Relaxed structures: LaPdGa

In LaPdGa, one Ga atom in 12 was replaced by Al, In or Hg. All runs used one cell of 36 atoms, in which the atoms and the lattice relaxed.

Al substituting for Ga in LaPdGa (P-6m2), 1 in 12, relaxed in r2SCAN:
{"group": "P-6m2", "cell": {"a": 8.94, "c": 12.002}, "sites": [["Al", "1a", 0, 0, 0], ["Ga", "2g", 0, 0, 0.3276], ["Ga", "3j", 0.501, 0.002, 0], ["Ga", "6n", 0.0001, 0.5, 0.3356], ["La", "1f", "2/3", "1/3", 0.5], ["La", "2i", "2/3", "1/3", 0.1687], ["La", "3k", 0.1645, 0.3291, 0.5], ["La", "6n", 0.1693, 0.3386, 0.1674], ["Pd", "1c", "1/3", "2/3", 0], ["Pd", "2h", "1/3", "2/3", 0.3371], ["Pd", "3j", 0.3295, 0.1647, 0], ["Pd", "6n", 0.3334, 0.1667, 0.3324]]}

Al substituting for Ga in LaPdGa (P-6m2), 1 in 12, relaxed in PBEsol:
{"group": "P-6m2", "cell": {"a": 8.917, "c": 11.514}, "sites": [["Al", "1a", 0, 0, 0], ["Ga", "2g", 0, 0, 0.3201], ["Ga", "3j", 0.5017, 0.0035, 0], ["Ga", "6n", 0.0011, 0.5006, 0.3385], ["La", "1f", "2/3", "1/3", 0.5], ["La", "2i", "2/3", "1/3", 0.1705], ["La", "3k", 0.1609, 0.3219, 0.5], ["La", "6n", 0.171, 0.342, 0.1672], ["Pd", "1c", "1/3", "2/3", 0], ["Pd", "2h", "1/3", "2/3", 0.3442], ["Pd", "3j", 0.3301, 0.1651, 0], ["Pd", "6n", 0.3332, 0.1666, 0.3307]]}

Al substituting for Ga in LaPdGa (P-6m2), 1 in 12, relaxed in HSE06:
{"group": "P-6m2", "cell": {"a": 8.984, "c": 11.923}, "sites": [["Al", "1a", 0, 0, 0], ["Ga", "2g", 0, 0, 0.3276], ["Ga", "3j", 0.5013, 0.0026, 0], ["Ga", "6n", 0.0004, 0.5002, 0.3359], ["La", "1f", "2/3", "1/3", 0.5], ["La", "2i", "2/3", "1/3", 0.1692], ["La", "3k", 0.1641, 0.3281, 0.5], ["La", "6n", 0.1694, 0.3389, 0.1672], ["Pd", "1c", "1/3", "2/3", 0], ["Pd", "2h", "1/3", "2/3", 0.3384], ["Pd", "3j", 0.3288, 0.1644, 0], ["Pd", "6n", 0.3334, 0.1667, 0.3319]]}

In substituting for Ga in LaPdGa (P-6m2), 1 in 12, relaxed in r2SCAN:
{"group": "P-6m2", "cell": {"a": 8.988, "c": 11.948}, "sites": [["Ga", "2g", 0, 0, 0.323], ["Ga", "3j", 0.002, 0.501, 0], ["Ga", "6n", 0.5003, 0.0005, 0.3387], ["In", "1a", 0, 0, 0], ["La", "1f", "2/3", "1/3", 0.5], ["La", "2i", "2/3", "1/3", 0.1689], ["La", "3k", 0.1632, 0.3263, 0.5], ["La", "6n", 0.1715, 0.3431, 0.1699], ["Pd", "1c", "1/3", "2/3", 0], ["Pd", "2h", "1/3", "2/3", 0.3368], ["Pd", "3j", 0.3493, 0.1746, 0], ["Pd", "6n", 0.3325, 0.1662, 0.3328]]}

In substituting for Ga in LaPdGa (P-6m2), 1 in 12, relaxed in PBEsol:
{"group": "P-6m2", "cell": {"a": 8.985, "c": 11.361}, "sites": [["Ga", "2g", 0, 0, 0.311], ["Ga", "3j", 0.5002, 0.0004, 0], ["Ga", "6n", 0.0013, 0.5006, 0.3447], ["In", "1a", 0, 0, 0], ["La", "1f", "2/3", "1/3", 0.5], ["La", "2i", "2/3", "1/3", 0.1724], ["La", "3k", 0.1576, 0.3151, 0.5], ["La", "6n", 0.1739, 0.3478, 0.1701], ["Pd", "1c", "1/3", "2/3", 0], ["Pd", "2h", "1/3", "2/3", 0.3473], ["Pd", "3j", 0.3493, 0.1747, 0], ["Pd", "6n", 0.3321, 0.1661, 0.3304]]}

In substituting for Ga in LaPdGa (P-6m2), 1 in 12, relaxed in HSE06:
{"group": "P-6m2", "cell": {"a": 9.034, "c": 11.867}, "sites": [["Ga", "2g", 0, 0, 0.3211], ["Ga", "3j", 0.0017, 0.5009, 0], ["Ga", "6n", 0.5002, 0.0003, 0.3398], ["In", "1a", 0, 0, 0], ["La", "1f", "2/3", "1/3", 0.5], ["La", "2i", "2/3", "1/3", 0.1695], ["La", "3k", 0.1623, 0.3247, 0.5], ["La", "6n", 0.1719, 0.3439, 0.1698], ["Pd", "1c", "1/3", "2/3", 0], ["Pd", "2h", "1/3", "2/3", 0.3378], ["Pd", "3j", 0.3492, 0.1746, 0], ["Pd", "6n", 0.3324, 0.1662, 0.3323]]}

Hg substituting for Ga in LaPdGa (P-6m2), 1 in 12, relaxed in r2SCAN:
{"group": "P-6m2", "cell": {"a": 8.999, "c": 11.867}, "sites": [["Ga", "2g", 0, 0, 0.3389], ["Ga", "3j", 0.0072, 0.5036, 0], ["Ga", "6n", 0.5003, 0.0005, 0.3363], ["Hg", "1a", 0, 0, 0], ["La", "1f", "2/3", "1/3", 0.5], ["La", "2i", "2/3", "1/3", 0.1669], ["La", "3k", 0.1672, 0.3344, 0.5], ["La", "6n", 0.1681, 0.3363, 0.1705], ["Pd", "1c", "1/3", "2/3", 0], ["Pd", "2h", "1/3", "2/3", 0.33], ["Pd", "3j", 0.355, 0.1775, 0], ["Pd", "6n", 0.3326, 0.1663, 0.3301]]}

Hg substituting for Ga in LaPdGa (P-6m2), 1 in 12, relaxed in PBEsol:
{"group": "P-6m2", "cell": {"a": 8.963, "c": 11.446}, "sites": [["Ga", "2g", 0, 0, 0.3378], ["Ga", "3j", 0.006, 0.503, 0], ["Ga", "6n", 0.5002, 0.0004, 0.3369], ["Hg", "1a", 0, 0, 0], ["La", "1f", "2/3", "1/3", 0.5], ["La", "2i", "2/3", "1/3", 0.1674], ["La", "3k", 0.1666, 0.3333, 0.5], ["La", "6n", 0.1681, 0.3362, 0.1699], ["Pd", "1c", "1/3", "2/3", 0], ["Pd", "2h", "1/3", "2/3", 0.331], ["Pd", "3j", 0.3539, 0.1769, 0], ["Pd", "6n", 0.3326, 0.1663, 0.3303]]}

Hg substituting for Ga in LaPdGa (P-6m2), 1 in 12, relaxed in HSE06:
{"group": "P-6m2", "cell": {"a": 9.049, "c": 11.77}, "sites": [["Ga", "2g", 0, 0, 0.3416], ["Ga", "3j", 0.0084, 0.5042, 0], ["Ga", "6n", 0.5002, 0.0005, 0.3372], ["Hg", "1a", 0, 0, 0], ["La", "1f", "2/3", "1/3", 0.5], ["La", "2i", "2/3", "1/3", 0.1668], ["La", "3k", 0.1678, 0.3356, 0.5], ["La", "6n", 0.1679, 0.3359, 0.1712], ["Pd", "1c", "1/3", "2/3", 0], ["Pd", "2h", "1/3", "2/3", 0.3285], ["Pd", "3j", 0.3554, 0.1777, 0], ["Pd", "6n", 0.3327, 0.1664, 0.3296]]}
